Relaxed structures: IrPtNi2Si4

One point defect at a time was put into IrPtNi2Si4: Ni vacancy (site 1 of 2); Ni-on-Pt antisite; Ni interstitial. The perfect cell has 32 atoms. Its lattice was held, and the atoms relaxed.

IrPtNi2Si4 (Pm), relaxed in PBEsol:
{"group": "Pm", "cell": {"a": 5.266, "b": 3.482, "c": 5.787, "beta": 90.26}, "sites": [["Ir", "1b", 0.9922, 0.5, 0.1891], ["Ni", "1a", 0.0035, 0, 0.8074], ["Ni", "1b", 0.4948, 0.5, 0.305], ["Pt", "1a", 0.5065, 0, 0.6882], ["Si", "1a", 0.1737, 0, 0.4156], ["Si", "1a", 0.6811, 0, 0.0913], ["Si", "1b", 0.3164, 0.5, 0.9195], ["Si", "1b", 0.8317, 0.5, 0.5839]]}

A neutral Ni vacancy (site 1 of 2) in IrPtNi2Si4 (Pm), 32-atom cell, relaxed in PBEsol:
31
Lattice="-5.2532 0 -5.7748 5.2793 0 -5.7994 5.2663 -6.9634 -0.0123" pbc="T T T"
Ni 2.618 -5.223 -9.81
Ni 2.633 -1.663 -9.819
Si 6.248 -6.937 -9.222
Si 0.93 -3.481 -9.157
Si 4.408 -5.223 -8.22
Si -0.861 -1.733 -8.191
Si 4.405 -1.748 -8.203
Pt 2.69 -3.48 -7.6
Pt -2.576 -0.001 -7.588
Pt 2.685 -0.007 -7.577
Ni 5.326 -6.956 -6.915
Ni 0.005 -3.484 -6.901
Ni 5.326 -3.489 -6.915
Si 1.644 -5.223 -6.262
Si 6.97 -5.223 -6.262
Si 1.67 -1.758 -6.261
Si 3.624 -6.914 -5.255
Si 3.624 -3.531 -5.255
Si -1.689 -3.457 -5.23
Si 3.578 -0.025 -5.243
Ir -0.045 -5.223 -4.703
Ir 5.223 -5.223 -4.709
Ir -0.029 -1.741 -4.687
Ir 5.237 -1.741 -4.7
Ni 2.62 -1.818 -4.032
Si 0.969 -3.509 -3.423
Si 0.917 0 -3.37
Si 4.325 -5.223 -2.458
Pt 2.671 -3.475 -1.79
Ni 5.259 -6.961 -1.126
Si 1.657 -1.723 -0.474

A neutral Ni-on-Pt antisite in IrPtNi2Si4 (Pm), 32-atom cell, relaxed in PBEsol:
32
Lattice="-5.2532 0 -5.7748 5.2793 0 -5.7994 5.2663 -6.9634 -0.0123" pbc="T T T"
Ni 2.629 -5.217 -9.817
Ni 2.629 -1.733 -9.797
Si 0.92 -3.472 -9.207
Si 1.037 0 -9.059
Si 4.388 -5.224 -8.205
Si -0.878 -1.74 -8.192
Si 4.36 -1.701 -8.199
Pt 2.663 -3.439 -7.583
Pt -2.581 0 -7.57
Ni 2.725 0 -7.583
Ni 0.023 -3.497 -6.914
Ni 5.289 -3.466 -6.926
Ni 0.049 0 -6.899
Si 6.953 -5.316 -6.304
Si 1.682 -5.209 -6.257
Si 1.687 -1.648 -6.291
Si 3.538 0 -5.364
Si 3.644 -3.46 -5.252
Si -1.623 -3.503 -5.24
Si -1.688 0 -5.25
Ir -0.02 -5.317 -4.682
Ir 5.236 -5.249 -4.711
Ir -0.031 -1.715 -4.699
Ir 5.246 -1.646 -4.695
Ni 2.616 -5.23 -4.01
Ni 2.616 -1.747 -4.03
Si 0.907 -3.492 -3.42
Si 0.93 0 -3.363
Si 4.347 -5.262 -2.412
Pt 2.65 -3.525 -1.796
Ni 0.003 0 -1.136
Si 1.669 -1.754 -0.47

A neutral Ni interstitial in IrPtNi2Si4 (Pm), 32-atom cell, relaxed in PBEsol:
33
Lattice="-5.2532 0 -5.7748 5.2793 0 -5.7994 5.2663 -6.9634 -0.0123" pbc="T T T"
Ni 2.655 -5.229 -9.889
Ni 2.655 -1.734 -9.889
Si 0.968 -3.482 -9.295
Si 6.249 -6.932 -9.218
Si 4.4 -5.211 -8.271
Si -0.817 -1.73 -8.279
Pt 8.015 -6.947 -7.686
Pt 2.709 -3.482 -7.737
Pt -2.518 -0.017 -7.661
Ni 5.332 -6.935 -6.994
Ni -0.003 -3.482 -7.038
Ni 5.347 -3.482 -6.968
Si 1.613 -5.341 -6.438
Si 1.613 -1.623 -6.438
Si 7.018 -5.221 -6.333
Si 3.595 -6.939 -5.341
Si -1.628 -3.482 -5.307
Ni 1.721 -3.482 -5.338
Si 3.842 -3.482 -5.259
Si 3.595 -0.024 -5.341
Ir -0.05 -5.277 -4.756
Ir 5.306 -5.29 -4.787
Ir -0.05 -1.687 -4.756
Ir 5.306 -1.674 -4.787
Ni 2.673 -5.303 -4.022
Ni 2.673 -1.66 -4.022
Si 0.97 -0.032 -3.419
Si 0.849 -3.482 -3.341
Si 4.436 -5.233 -2.505
Si -0.879 -1.752 -2.471
Pt 2.695 -3.482 -1.867
Ni 0.052 -0.028 -1.194
Si 1.739 -1.742 -0.534
